Relaxed structures from a DFT study of interstitial O in C (Fd-3m)

They can include metastable forms and reference structures, such as a clean host or a free molecule. Learned potentials proposed many of the starting structures, and made any amorphous part.

A periodic cell (C280O), relaxed in r2SCAN:
281
Lattice="0 -7.1195 10.6792 -7.1195 -10.6792 0 10.6792 0 -7.1195" pbc="T T T"
C 9.227 -1.474 -6.756
C 4.253 -9.998 -6.439
C 4.921 -7.52 -5.752
C 6.682 -5.771 -5.777
C 8.446 -4.007 -5.789
C 8.453 -0.46 -5.817
C 3.202 -9.191 -5.632
C 2.257 -10.21 -4.883
C 5.801 -6.647 -4.878
C 7.568 -4.887 -4.891
C 5.778 -3.112 -4.893
C 9.343 -3.108 -4.905
C 7.564 -1.333 -4.904
C 4.039 -8.352 -4.793
C 3.123 -11.109 -4.004
C 1.341 -9.34 -4.001
C 4.921 -9.313 -3.96
C 6.685 -7.55 -3.992
C 3.123 -7.51 -3.952
C 4.898 -5.763 -3.991
C 6.675 -3.994 -4.003
C 4.891 -2.221 -4.002
C 8.457 -2.217 -4.013
C 6.675 -0.444 -4.009
C 2.228 -12.008 -3.119
C 0.447 -10.232 -3.116
C 4.013 -10.223 -3.103
C 2.227 -8.441 -3.101
C 5.798 -8.438 -3.09
C 0.444 -6.676 -3.115
C 7.568 -6.665 -3.109
C 4.003 -6.638 -3.084
C 2.222 -4.887 -3.108
C 5.785 -4.879 -3.109
C 4.001 -3.107 -3.109
C 7.567 -3.106 -3.117
C 5.785 -1.331 -3.115
C 3.114 -12.901 -2.227
C -2.224 -11.121 -2.223
C 1.336 -11.121 -2.226
C 4.895 -11.123 -2.221
C -0.443 -9.343 -2.224
C 3.113 -9.338 -2.219
C 1.333 -7.56 -2.218
C 4.89 -7.548 -2.214
C -0.448 -5.79 -2.229
C 3.113 -5.763 -2.206
C 6.671 -5.775 -2.223
C 1.328 -4.002 -2.225
C 4.893 -3.993 -2.218
C 8.453 -3.999 -2.227
C 3.11 -2.217 -2.219
C 6.675 -2.219 -2.225
C 2.224 -13.793 -1.335
C 0.447 -12.012 -1.335
C 4.003 -12.016 -1.334
C -1.332 -10.232 -1.333
C 2.224 -10.233 -1.334
C 5.782 -10.236 -1.333
C 0.444 -8.452 -1.332
C 7.558 -8.456 -1.34
C -3.109 -8.45 -1.33
C 3.999 -8.449 -1.331
C -1.334 -6.676 -1.336
C 2.221 -6.667 -1.328
C 5.771 -6.666 -1.339
C 0.441 -4.897 -1.338
C 4 -4.877 -1.323
C 7.562 -4.888 -1.337
C 2.219 -3.105 -1.33
C 5.785 -3.107 -1.331
C 4.006 -1.329 -1.33
C 6.646 -7.564 -0.466
C 8.443 -5.787 -0.453
C -0.453 -4.011 -0.455
C 3.111 -14.689 -0.443
C 1.334 -12.905 -0.444
C 4.889 -12.911 -0.444
C -3.997 -11.115 -0.437
C -0.443 -11.122 -0.444
C 3.11 -11.127 -0.445
C -2.218 -9.339 -0.441
C 1.334 -9.343 -0.443
C 4.883 -9.347 -0.448
C -0.444 -7.562 -0.443
C 3.11 -7.56 -0.442
C -3.977 -7.537 -0.433
C -2.22 -5.781 -0.446
C 1.332 -5.78 -0.442
C 4.888 -5.776 -0.441
C 3.11 -3.992 -0.438
C 6.673 -4.001 -0.443
C 1.317 -2.215 -0.444
C 4.896 -2.218 -0.441
C 0.446 -13.797 0.448
C -1.331 -12.012 0.448
C 2.223 -12.018 0.446
C 5.776 -12.023 0.443
C 0.446 -10.234 0.447
C 3.996 -10.239 0.443
C 2.222 -8.453 0.446
C 5.764 -8.46 0.434
C -1.33 -8.45 0.449
C -3.098 -6.657 0.45
C 0.444 -6.671 0.447
C 3.997 -6.67 0.446
C 7.519 -6.684 0.404
C -1.336 -4.893 0.443
C 2.221 -4.888 0.447
C 5.779 -4.89 0.447
C 9.34 -4.904 0.446
C 0.438 -3.115 0.436
C 4.003 -3.106 0.45
C 4 -13.803 0.45
C -3.102 -10.224 0.455
C -4.835 -8.396 0.468
C 2.23 -1.309 0.453
C 8.37 -7.593 1.248
C 1.335 -14.693 1.339
C -4.005 -12.894 1.338
C -0.443 -12.906 1.337
C 3.11 -12.911 1.338
C -2.217 -11.12 1.341
C 1.334 -11.126 1.336
C 4.881 -11.133 1.332
C 6.642 -9.363 1.318
C -0.441 -9.342 1.338
C 3.109 -9.346 1.334
C -2.213 -7.553 1.341
C 1.334 -7.562 1.336
C 4.883 -7.566 1.331
C -0.444 -5.78 1.335
C 3.11 -5.78 1.336
C 6.663 -5.789 1.328
C 10.219 -5.822 1.331
C 1.331 -3.998 1.333
C 4.892 -4.001 1.337
C -0.46 -2.224 1.296
C -5.691 -11.074 1.41
C -3.969 -9.32 1.359
C 9.235 -6.753 2.09
C -1.333 -13.797 2.226
C 2.226 -13.802 2.23
C -6.673 -11.981 2.208
C -3.107 -12.009 2.232
C 0.447 -12.017 2.226
C 3.997 -12.021 2.225
C -1.328 -10.232 2.23
C 2.222 -10.236 2.225
C 5.763 -10.249 2.218
C 0.446 -8.452 2.227
C 3.997 -8.456 2.223
C 7.515 -8.486 2.193
C -3.093 -8.439 2.24
C -1.329 -6.667 2.229
C 2.222 -6.672 2.225
C 5.774 -6.679 2.22
C 0.444 -4.888 2.223
C 4.001 -4.892 2.225
C 7.566 -4.907 2.226
C 2.221 -3.106 2.222
C 4.003 -15.592 2.255
C -4.831 -10.211 2.287
C 1.338 -16.499 3.102
C -0.443 -14.692 3.114
C 3.12 -14.687 3.129
C -5.79 -12.893 3.106
C -2.222 -12.907 3.116
C 1.336 -12.909 3.117
C 4.887 -12.909 3.119
C 6.643 -11.15 3.111
C -3.975 -11.114 3.146
C -0.442 -11.127 3.116
C 3.11 -11.127 3.115
C 8.365 -9.435 3.083
C -2.212 -9.339 3.124
C 1.334 -9.344 3.115
C 4.883 -9.349 3.112
C -0.442 -7.56 3.117
C 3.111 -7.564 3.114
C 6.66 -7.576 3.103
C -2.222 -5.777 3.118
C 1.333 -5.781 3.114
C 4.89 -5.786 3.113
C -0.447 -3.997 3.11
C 3.111 -4.001 3.113
O 3.208 -17.646 3.759
C -1.335 -15.58 4.003
C 2.258 -15.566 4.029
C -3.116 -13.796 4.003
C 0.449 -13.801 4.005
C 4.009 -13.788 4.017
C -4.892 -12.01 4.008
C -1.332 -12.019 4.004
C 2.224 -12.015 4.007
C 5.771 -12.023 4.006
C 7.517 -10.277 3.993
C -3.097 -10.233 4.022
C 0.446 -10.236 4.004
C 3.998 -10.236 4.005
C -1.329 -8.451 4.008
C 2.222 -8.454 4.005
C 5.774 -8.46 4
C 0.445 -6.671 4.005
C 4.001 -6.675 4.004
C 7.564 -6.689 3.993
C -1.334 -4.888 4.004
C 2.222 -4.893 4.004
C 0.443 -3.108 4
C -0.442 -16.47 4.889
C -2.226 -14.689 4.892
C 1.342 -14.684 4.899
C -4.008 -12.909 4.895
C -0.444 -12.913 4.891
C 3.114 -12.898 4.902
C -2.218 -11.131 4.898
C 1.333 -11.126 4.894
C 4.888 -11.123 4.897
C 6.662 -9.352 4.889
C -3.999 -9.341 4.904
C -0.444 -9.347 4.893
C 3.111 -9.343 4.895
C -2.225 -7.562 4.895
C 1.333 -7.564 4.894
C 4.89 -7.566 4.893
C -0.447 -5.782 4.893
C 3.111 -5.785 4.894
C 1.331 -4.004 4.893
C -3.117 -15.578 5.784
C 0.45 -15.578 5.782
C -4.898 -13.799 5.785
C -1.336 -13.802 5.781
C 2.227 -13.782 5.798
C -3.117 -12.022 5.783
C 0.442 -12.022 5.779
C 4.002 -12.005 5.792
C -1.336 -10.245 5.778
C 2.222 -10.233 5.785
C 0.443 -8.458 5.781
C 4.001 -8.453 5.786
C -1.339 -6.674 5.781
C 2.222 -6.675 5.785
C 5.785 -6.677 5.781
C 0.442 -4.896 5.785
C -2.225 -16.466 6.673
C -4.009 -14.69 6.675
C -0.443 -14.689 6.672
C -2.229 -12.917 6.669
C 1.332 -12.899 6.678
C -4.013 -11.134 6.671
C -0.449 -11.142 6.661
C 3.111 -11.117 6.68
C -2.236 -9.36 6.656
C 1.33 -9.347 6.672
C -0.454 -7.573 6.665
C 3.111 -7.563 6.677
C 1.33 -5.788 6.675
C 0.434 -10.257 7.542
C -1.361 -8.479 7.527
C -3.115 -17.353 7.567
C -4.899 -15.581 7.57
C -1.333 -15.576 7.563
C -3.12 -13.803 7.564
C -1.343 -12.03 7.554
C -3.129 -10.248 7.553
C 2.219 -8.451 7.569
C 0.438 -6.683 7.56
C -2.241 -11.15 8.438
C -0.466 -9.394 8.405
C -4.005 -16.465 8.46
C -5.792 -14.697 8.463
C -2.223 -14.687 8.453
C -4.014 -12.914 8.452
C 1.318 -7.564 8.459
C -4.897 -13.798 9.35
C -3.128 -12.029 9.339
C -1.364 -10.274 9.319
C 0.416 -8.516 9.282
C -4.891 -17.347 9.366
C -0.679 -7.812 9.986
C -5.699 -16.393 10.279

A periodic cell (C128O), relaxed in HSE06:
129
Lattice="7.1195 -7.1195 0 7.1195 0 7.1195 0 -7.1195 7.1195" pbc="T T T"
O 6.756 -6.953 0.208
C 4.907 -4.003 1.335
C 3.12 -2.222 1.331
C 1.424 -0.401 1.398
C 6.764 -5.634 1.482
C 7.568 -8.425 2.206
C 5.821 -6.65 2.236
C 4.013 -4.896 2.222
C 2.223 -3.112 2.219
C 6.689 -7.551 3.115
C 4.907 -5.783 3.116
C 3.115 -4.008 3.109
C 1.329 -2.22 3.103
C 4.891 -2.232 3.099
C 3.124 -0.436 3.12
C 8.484 -5.755 3.154
C 6.688 -3.965 3.154
C 7.563 -10.235 4.002
C 9.336 -8.453 3.996
C 5.795 -8.447 4.004
C 4.013 -6.671 4.006
C 7.577 -6.664 4.013
C 2.223 -4.899 4.005
C 5.79 -4.891 4.009
C 3.998 -3.122 3.996
C 4.83 -0.465 4.821
C 6.682 -9.342 4.895
C 4.905 -7.56 4.896
C 8.459 -7.562 4.896
C 3.119 -5.787 4.896
C 6.683 -5.781 4.899
C 10.244 -5.781 4.902
C 1.329 -4.014 4.897
C 4.89 -4.02 4.886
C 8.465 -3.993 4.909
C 6.665 -2.252 4.866
C 3.093 -2.237 4.88
C 7.567 -12.03 5.81
C 5.795 -10.233 5.79
C 9.336 -10.242 5.784
C 7.569 -8.452 5.786
C 11.089 -8.479 5.759
C 4.014 -8.449 5.789
C 2.232 -6.667 5.803
C 5.791 -6.671 5.787
C 9.348 -6.673 5.786
C 4.004 -4.899 5.785
C 7.57 -4.892 5.788
C 5.766 -3.144 5.769
C 6.455 -0.684 6.434
C 6.69 -11.121 6.686
C 4.905 -9.341 6.677
C 8.459 -9.342 6.675
C 3.126 -7.558 6.679
C 6.682 -7.562 6.676
C 10.234 -7.571 6.667
C 4.902 -5.783 6.676
C 8.462 -5.783 6.676
C 12.028 -5.81 6.665
C 1.416 -5.723 6.713
C 3.121 -4.001 6.681
C 6.677 -4.008 6.671
C 10.245 -4.003 6.68
C 4.826 -2.301 6.652
C 8.45 -2.216 6.678
C 12.802 -8.582 7.491
C 5.823 -12.002 7.587
C 9.391 -11.969 7.581
C 11.102 -10.257 7.559
C 4.013 -10.232 7.566
C 7.577 -10.224 7.574
C 5.791 -8.451 7.566
C 9.347 -8.452 7.564
C 2.233 -8.434 7.571
C 4.016 -6.669 7.569
C 7.57 -6.672 7.565
C 11.133 -6.684 7.555
C 5.79 -4.894 7.565
C 9.352 -4.896 7.565
C 7.566 -3.115 7.559
C 7.808 -13.563 7.793
C 12.024 -7.575 8.428
C 6.668 -2.225 8.421
C 8.484 -11.084 8.482
C 6.683 -9.339 8.457
C 10.243 -9.337 8.456
C 4.903 -7.562 8.455
C 8.461 -7.562 8.455
C 3.147 -5.767 8.471
C 6.681 -5.783 8.455
C 10.248 -5.787 8.45
C 4.9 -4.003 8.454
C 8.46 -4.005 8.45
C 5.79 -10.229 9.347
C 12.911 -10.229 9.339
C 4.005 -8.452 9.34
C 7.57 -8.45 9.346
C 11.135 -8.446 9.342
C 5.79 -6.673 9.344
C 9.352 -6.673 9.342
C 7.57 -4.894 9.343
C 9.396 -13.775 9.391
C 11.142 -12.003 9.354
C 7.601 -11.918 9.439
C 9.363 -10.208 9.359
C 10.252 -11.11 10.247
C 8.464 -9.329 10.245
C 12.028 -9.336 10.232
C 6.677 -7.567 10.229
C 10.245 -7.558 10.235
C 4.901 -5.783 10.235
C 8.46 -5.787 10.232
C 6.679 -4.005 10.232
C 11.105 -13.798 11.103
C 9.364 -11.998 11.149
C 12.911 -12.017 11.128
C 7.566 -10.223 11.135
C 11.139 -10.225 11.131
C 5.767 -8.467 11.095
C 9.353 -8.443 11.132
C 7.566 -6.678 11.122
C 12.028 -11.124 12.021
C 10.245 -9.336 12.021
C 8.45 -7.56 12.021
C 6.669 -5.815 12.012
C 12.809 -13.864 12.78
C 11.137 -12.016 12.912
C 9.353 -10.225 12.915
C 7.549 -8.502 12.855

A periodic cell (C128O), relaxed in DD-RSH-CAM:
129
Lattice="7.1195 -7.1195 0 7.1195 0 7.1195 0 -7.1195 7.1195" pbc="T T T"
O 6.759 -6.954 0.209
C 4.908 -4.002 1.336
C 3.119 -2.221 1.331
C 1.422 -0.4 1.398
C 6.767 -5.633 1.484
C 7.566 -8.425 2.208
C 5.821 -6.649 2.235
C 4.013 -4.897 2.221
C 2.224 -3.113 2.219
C 6.689 -7.549 3.115
C 4.907 -5.782 3.116
C 3.115 -4.009 3.109
C 1.33 -2.22 3.102
C 4.891 -2.231 3.099
C 3.122 -0.437 3.119
C 8.484 -5.755 3.156
C 6.689 -3.964 3.155
C 7.564 -10.234 4.003
C 9.335 -8.454 3.997
C 5.796 -8.447 4.003
C 4.012 -6.671 4.005
C 7.576 -6.664 4.014
C 2.224 -4.899 4.005
C 5.79 -4.891 4.01
C 3.998 -3.123 3.995
C 4.828 -0.467 4.818
C 6.681 -9.342 4.895
C 4.905 -7.561 4.894
C 8.459 -7.561 4.896
C 3.118 -5.788 4.897
C 6.683 -5.78 4.9
C 10.245 -5.781 4.902
C 1.33 -4.016 4.897
C 4.89 -4.02 4.887
C 8.464 -3.992 4.91
C 6.666 -2.251 4.868
C 3.094 -2.238 4.88
C 7.565 -12.029 5.81
C 5.796 -10.234 5.79
C 9.335 -10.241 5.783
C 7.569 -8.452 5.785
C 11.087 -8.478 5.76
C 4.015 -8.449 5.788
C 2.232 -6.669 5.805
C 5.792 -6.673 5.786
C 9.348 -6.673 5.786
C 4.004 -4.899 5.786
C 7.571 -4.893 5.789
C 5.767 -3.145 5.769
C 6.457 -0.678 6.44
C 6.688 -11.122 6.688
C 4.905 -9.343 6.677
C 8.459 -9.341 6.676
C 3.13 -7.558 6.679
C 6.683 -7.562 6.676
C 10.234 -7.569 6.668
C 4.903 -5.784 6.675
C 8.463 -5.783 6.677
C 12.031 -5.814 6.665
C 1.415 -5.723 6.715
C 3.119 -4.001 6.681
C 6.676 -4.011 6.671
C 10.247 -4.003 6.679
C 4.824 -2.304 6.65
C 8.449 -2.216 6.679
C 12.801 -8.586 7.487
C 5.823 -12.004 7.588
C 9.391 -11.97 7.582
C 11.1 -10.258 7.559
C 4.013 -10.232 7.567
C 7.576 -10.223 7.573
C 5.792 -8.452 7.566
C 9.348 -8.452 7.564
C 2.233 -8.431 7.569
C 4.017 -6.667 7.57
C 7.571 -6.673 7.565
C 11.133 -6.682 7.556
C 5.788 -4.895 7.565
C 9.352 -4.893 7.565
C 7.565 -3.117 7.558
C 7.804 -13.566 7.791
C 12.027 -7.575 8.424
C 6.669 -2.225 8.419
C 8.483 -11.082 8.483
C 6.683 -9.338 8.458
C 10.243 -9.336 8.457
C 4.903 -7.562 8.454
C 8.463 -7.561 8.454
C 3.147 -5.766 8.472
C 6.681 -5.784 8.454
C 10.245 -5.787 8.45
C 4.902 -4.002 8.454
C 8.459 -4.005 8.451
C 5.79 -10.228 9.347
C 12.911 -10.228 9.339
C 4.005 -8.451 9.339
C 7.571 -8.448 9.345
C 11.138 -8.445 9.339
C 5.789 -6.672 9.342
C 9.352 -6.673 9.344
C 7.568 -4.894 9.343
C 9.394 -13.775 9.39
C 11.144 -12.003 9.354
C 7.601 -11.917 9.44
C 9.363 -10.208 9.359
C 10.253 -11.111 10.247
C 8.464 -9.328 10.245
C 12.027 -9.336 10.233
C 6.676 -7.567 10.227
C 10.245 -7.56 10.235
C 4.902 -5.783 10.235
C 8.459 -5.786 10.233
C 6.68 -4.004 10.233
C 11.103 -13.799 11.102
C 12.911 -12.017 11.128
C 7.566 -10.221 11.136
C 11.139 -10.226 11.131
C 5.768 -8.468 11.094
C 9.352 -8.443 11.133
C 7.566 -6.679 11.12
C 9.364 -11.997 11.15
C 12.028 -11.125 12.021
C 10.246 -9.336 12.021
C 8.449 -7.559 12.021
C 6.67 -5.816 12.012
C 12.809 -13.868 12.777
C 11.139 -12.018 12.913
C 9.353 -10.224 12.915
C 7.547 -8.5 12.858
